Relaxed structures: Ta2O4S

Hydrostatic pressure was applied to Ta2O4S. The atoms and the lattice relaxed at each pressure.

Ta2O4S (C2/m), at 1.5 GPa, relaxed in PBEsol (ABINIT):
{"group": "C2/m", "cell": {"a": 8.368, "b": 7.323, "c": 5.903, "beta": 127.4}, "sites": [["O", "2a", 0, 0, 0], ["O", "2c", 0, 0, 0.5], ["O", "4f", 0.25, 0.25, 0.5], ["S", "2d", 0, 0.5, 0.5], ["Ta", "4i", 0.1789, 0, 0.3968]]}

Ta2O4S (C2/m), at 3 GPa, relaxed in PBEsol (ABINIT):
{"group": "C2/m", "cell": {"a": 8.358, "b": 7.322, "c": 5.849, "beta": 127.6}, "sites": [["O", "2a", 0, 0, 0], ["O", "2c", 0, 0, 0.5], ["O", "4f", 0.25, 0.25, 0.5], ["S", "2d", 0, 0.5, 0.5], ["Ta", "4i", 0.1803, 0, 0.3996]]}

Ta2O4S (C2/m), at 6 GPa, relaxed in PBEsol (ABINIT):
{"group": "C2/m", "cell": {"a": 8.35, "b": 7.333, "c": 5.722, "beta": 128.09}, "sites": [["O", "2a", 0, 0, 0], ["O", "2c", 0, 0, 0.5], ["O", "4f", 0.25, 0.25, 0.5], ["S", "2d", 0, 0.5, 0.5], ["Ta", "4i", 0.184, 0, 0.4071]]}
